Relaxed structures: Sn3Si5C4Ge4

Hydrostatic pressure was applied to Sn3Si5C4Ge4. The atoms and the lattice relaxed at each pressure.

Sn3Si5C4Ge4 (P3m1), relaxed in LDA (VASP):
{"group": "P3m1", "cell": {"a": 3.604, "c": 24.439}, "sites": [["C", "1a", 0, 0, 0.1375], ["C", "1a", 0, 0, 0.6137], ["C", "1b", "1/3", "2/3", 0.2357], ["C", "1b", "1/3", "2/3", 0.496], ["Ge", "1b", "1/3", "2/3", 0.0196], ["Ge", "1b", "1/3", "2/3", 0.7499], ["Ge", "1c", "2/3", "1/3", 0.3509], ["Ge", "1c", "2/3", "1/3", 0.885], ["Si", "1a", 0, 0, 0.0598], ["Si", "1b", "1/3", "2/3", 0.1585], ["Si", "1b", "1/3", "2/3", 0.9238], ["Si", "1c", "2/3", "1/3", 0.2537], ["Si", "1c", "2/3", "1/3", 0.7882], ["Sn", "1a", 0, 0, 0.5248], ["Sn", "1b", "1/3", "2/3", 0.4076], ["Sn", "1b", "1/3", "2/3", 0.6432]]}

Sn3Si5C4Ge4 (P3m1), at 2.5 GPa, relaxed in r2SCAN (VASP):
{"group": "P3m1", "cell": {"a": 3.624, "c": 24.365}, "sites": [["C", "1a", 0, 0, 0.1367], ["C", "1a", 0, 0, 0.6139], ["C", "1b", "1/3", "2/3", 0.2359], ["C", "1b", "1/3", "2/3", 0.4957], ["Ge", "1b", "1/3", "2/3", 0.0192], ["Ge", "1b", "1/3", "2/3", 0.7506], ["Ge", "1c", "2/3", "1/3", 0.3521], ["Ge", "1c", "2/3", "1/3", 0.8852], ["Si", "1a", 0, 0, 0.0584], ["Si", "1b", "1/3", "2/3", 0.1587], ["Si", "1b", "1/3", "2/3", 0.923], ["Si", "1c", "2/3", "1/3", 0.2556], ["Si", "1c", "2/3", "1/3", 0.7881], ["Sn", "1a", 0, 0, 0.5245], ["Sn", "1b", "1/3", "2/3", 0.4066], ["Sn", "1b", "1/3", "2/3", 0.6436]]}

Sn3Si5C4Ge4 (P3m1), at 2.5 GPa, relaxed in PBEsol (GPAW):
{"group": "P3m1", "cell": {"a": 3.588, "c": 24.574}, "sites": [["C", "1a", 0, 0, 0.1382], ["C", "1a", 0, 0, 0.6136], ["C", "1b", "1/3", "2/3", 0.2355], ["C", "1b", "1/3", "2/3", 0.4965], ["Ge", "1b", "1/3", "2/3", 0.0197], ["Ge", "1b", "1/3", "2/3", 0.749], ["Ge", "1c", "2/3", "1/3", 0.3497], ["Ge", "1c", "2/3", "1/3", 0.8845], ["Si", "1a", 0, 0, 0.0609], ["Si", "1b", "1/3", "2/3", 0.1584], ["Si", "1b", "1/3", "2/3", 0.9243], ["Si", "1c", "2/3", "1/3", 0.2524], ["Si", "1c", "2/3", "1/3", 0.7884], ["Sn", "1a", 0, 0, 0.5252], ["Sn", "1b", "1/3", "2/3", 0.4085], ["Sn", "1b", "1/3", "2/3", 0.6429]]}

Sn3Si5C4Ge4 (P3m1), at 5 GPa, relaxed in r2SCAN (VASP):
{"group": "P3m1", "cell": {"a": 3.594, "c": 24.233}, "sites": [["C", "1a", 0, 0, 0.1371], ["C", "1a", 0, 0, 0.6139], ["C", "1b", "1/3", "2/3", 0.236], ["C", "1b", "1/3", "2/3", 0.4957], ["Ge", "1b", "1/3", "2/3", 0.0192], ["Ge", "1b", "1/3", "2/3", 0.7503], ["Ge", "1c", "2/3", "1/3", 0.3517], ["Ge", "1c", "2/3", "1/3", 0.8851], ["Si", "1a", 0, 0, 0.0587], ["Si", "1b", "1/3", "2/3", 0.1586], ["Si", "1b", "1/3", "2/3", 0.9232], ["Si", "1c", "2/3", "1/3", 0.2553], ["Si", "1c", "2/3", "1/3", 0.7882], ["Sn", "1a", 0, 0, 0.5245], ["Sn", "1b", "1/3", "2/3", 0.4067], ["Sn", "1b", "1/3", "2/3", 0.6437]]}

Sn3Si5C4Ge4 (P3m1), at 5 GPa, relaxed in PBEsol (GPAW):
{"group": "P3m1", "cell": {"a": 3.554, "c": 24.478}, "sites": [["C", "1a", 0, 0, 0.1385], ["C", "1a", 0, 0, 0.6137], ["C", "1b", "1/3", "2/3", 0.2355], ["C", "1b", "1/3", "2/3", 0.4967], ["Ge", "1b", "1/3", "2/3", 0.0196], ["Ge", "1b", "1/3", "2/3", 0.7487], ["Ge", "1c", "2/3", "1/3", 0.349], ["Ge", "1c", "2/3", "1/3", 0.8842], ["Si", "1a", 0, 0, 0.0612], ["Si", "1b", "1/3", "2/3", 0.1583], ["Si", "1b", "1/3", "2/3", 0.9245], ["Si", "1c", "2/3", "1/3", 0.2519], ["Si", "1c", "2/3", "1/3", 0.7886], ["Sn", "1a", 0, 0, 0.5255], ["Sn", "1b", "1/3", "2/3", 0.4088], ["Sn", "1b", "1/3", "2/3", 0.6431]]}

Sn3Si5C4Ge4 (P3m1), at 7.5 GPa, relaxed in r2SCAN (VASP):
{"group": "P3m1", "cell": {"a": 3.565, "c": 24.129}, "sites": [["C", "1a", 0, 0, 0.1373], ["C", "1a", 0, 0, 0.6141], ["C", "1b", "1/3", "2/3", 0.2359], ["C", "1b", "1/3", "2/3", 0.4958], ["Ge", "1b", "1/3", "2/3", 0.0191], ["Ge", "1b", "1/3", "2/3", 0.7502], ["Ge", "1c", "2/3", "1/3", 0.3511], ["Ge", "1c", "2/3", "1/3", 0.8849], ["Si", "1a", 0, 0, 0.0589], ["Si", "1b", "1/3", "2/3", 0.1584], ["Si", "1b", "1/3", "2/3", 0.9234], ["Si", "1c", "2/3", "1/3", 0.2549], ["Si", "1c", "2/3", "1/3", 0.7884], ["Sn", "1a", 0, 0, 0.5248], ["Sn", "1b", "1/3", "2/3", 0.4069], ["Sn", "1b", "1/3", "2/3", 0.6439]]}

Sn3Si5C4Ge4 (P3m1), at 7.5 GPa, relaxed in PBEsol (GPAW):
{"group": "P3m1", "cell": {"a": 3.527, "c": 24.357}, "sites": [["C", "1a", 0, 0, 0.1389], ["C", "1a", 0, 0, 0.6136], ["C", "1b", "1/3", "2/3", 0.2357], ["C", "1b", "1/3", "2/3", 0.4966], ["Ge", "1b", "1/3", "2/3", 0.0197], ["Ge", "1b", "1/3", "2/3", 0.7484], ["Ge", "1c", "2/3", "1/3", 0.3485], ["Ge", "1c", "2/3", "1/3", 0.8841], ["Si", "1a", 0, 0, 0.0616], ["Si", "1b", "1/3", "2/3", 0.1583], ["Si", "1b", "1/3", "2/3", 0.9248], ["Si", "1c", "2/3", "1/3", 0.2515], ["Si", "1c", "2/3", "1/3", 0.7888], ["Sn", "1a", 0, 0, 0.5255], ["Sn", "1b", "1/3", "2/3", 0.4088], ["Sn", "1b", "1/3", "2/3", 0.6432]]}

Sn3Si5C4Ge4 (P3m1), at 10 GPa, relaxed in r2SCAN (VASP):
{"group": "P3m1", "cell": {"a": 3.537, "c": 24.049}, "sites": [["C", "1a", 0, 0, 0.1375], ["C", "1a", 0, 0, 0.6141], ["C", "1b", "1/3", "2/3", 0.2359], ["C", "1b", "1/3", "2/3", 0.496], ["Ge", "1b", "1/3", "2/3", 0.019], ["Ge", "1b", "1/3", "2/3", 0.75], ["Ge", "1c", "2/3", "1/3", 0.3503], ["Ge", "1c", "2/3", "1/3", 0.8847], ["Si", "1a", 0, 0, 0.0593], ["Si", "1b", "1/3", "2/3", 0.1583], ["Si", "1b", "1/3", "2/3", 0.9237], ["Si", "1c", "2/3", "1/3", 0.2543], ["Si", "1c", "2/3", "1/3", 0.7886], ["Sn", "1a", 0, 0, 0.525], ["Sn", "1b", "1/3", "2/3", 0.4072], ["Sn", "1b", "1/3", "2/3", 0.6441]]}

Sn3Si5C4Ge4 (P3m1), at 10 GPa, relaxed in PBEsol (GPAW):
{"group": "P3m1", "cell": {"a": 3.501, "c": 24.258}, "sites": [["C", "1a", 0, 0, 0.1392], ["C", "1a", 0, 0, 0.6135], ["C", "1b", "1/3", "2/3", 0.2359], ["C", "1b", "1/3", "2/3", 0.4966], ["Ge", "1b", "1/3", "2/3", 0.0196], ["Ge", "1b", "1/3", "2/3", 0.7481], ["Ge", "1c", "2/3", "1/3", 0.3481], ["Ge", "1c", "2/3", "1/3", 0.8839], ["Si", "1a", 0, 0, 0.062], ["Si", "1b", "1/3", "2/3", 0.1584], ["Si", "1b", "1/3", "2/3", 0.925], ["Si", "1c", "2/3", "1/3", 0.2513], ["Si", "1c", "2/3", "1/3", 0.7889], ["Sn", "1a", 0, 0, 0.5256], ["Sn", "1b", "1/3", "2/3", 0.4088], ["Sn", "1b", "1/3", "2/3", 0.6433]]}

Sn3Si5C4Ge4 (P3m1), at 10 GPa, relaxed in LDA (VASP):
{"group": "P3m1", "cell": {"a": 3.482, "c": 24.057}, "sites": [["C", "1a", 0, 0, 0.1384], ["C", "1a", 0, 0, 0.6141], ["C", "1b", "1/3", "2/3", 0.2357], ["C", "1b", "1/3", "2/3", 0.4966], ["Ge", "1b", "1/3", "2/3", 0.0192], ["Ge", "1b", "1/3", "2/3", 0.749], ["Ge", "1c", "2/3", "1/3", 0.3481], ["Ge", "1c", "2/3", "1/3", 0.8841], ["Si", "1a", 0, 0, 0.061], ["Si", "1b", "1/3", "2/3", 0.158], ["Si", "1b", "1/3", "2/3", 0.9247], ["Si", "1c", "2/3", "1/3", 0.2514], ["Si", "1c", "2/3", "1/3", 0.7892], ["Sn", "1a", 0, 0, 0.5259], ["Sn", "1b", "1/3", "2/3", 0.4086], ["Sn", "1b", "1/3", "2/3", 0.6441]]}
